Relaxed structures: GaSb

In GaSb, every Ga atom was replaced by Al or Cd. Each began in the structure of GaSb, and the atoms and the lattice relaxed within its symmetry.

GaSb (P4/mmm), relaxed in r2SCAN (VASP):
{"group": "P4/mmm", "cell": {"a": 2.982, "c": 11.395}, "sites": [["Ga", "2g", 0, 0, 0.3884], ["Sb", "2g", 0, 0, 0.1429]]}

GaSb (P4/mmm), relaxed in PBEsol (VASP):
{"group": "P4/mmm", "cell": {"a": 2.961, "c": 11.314}, "sites": [["Ga", "2g", 0, 0, 0.3873], ["Sb", "2g", 0, 0, 0.1406]]}

CdSb (P4/mmm), unstable to distortion according to a learned potential, relaxed in PBEsol (VASP):
{"group": "P4/mmm", "cell": {"a": 3.018, "c": 11.866}, "sites": [["Cd", "2g", 0, 0, 0.38], ["Sb", "2g", 0, 0, 0.1302]]}

AlSb (P4/mmm), held on the lattice of GaSb, relaxed in r2SCAN (VASP):
{"group": "P4/mmm", "cell": {"a": 2.981, "c": 11.407}, "sites": [["Al", "2g", 0, 0, 0.3855], ["Sb", "2g", 0, 0, 0.1435]]}

AlSb (P4/mmm), held on the lattice of GaSb, relaxed in PBEsol (VASP):
{"group": "P4/mmm", "cell": {"a": 2.961, "c": 11.317}, "sites": [["Al", "2g", 0, 0, 0.3847], ["Sb", "2g", 0, 0, 0.1409]]}
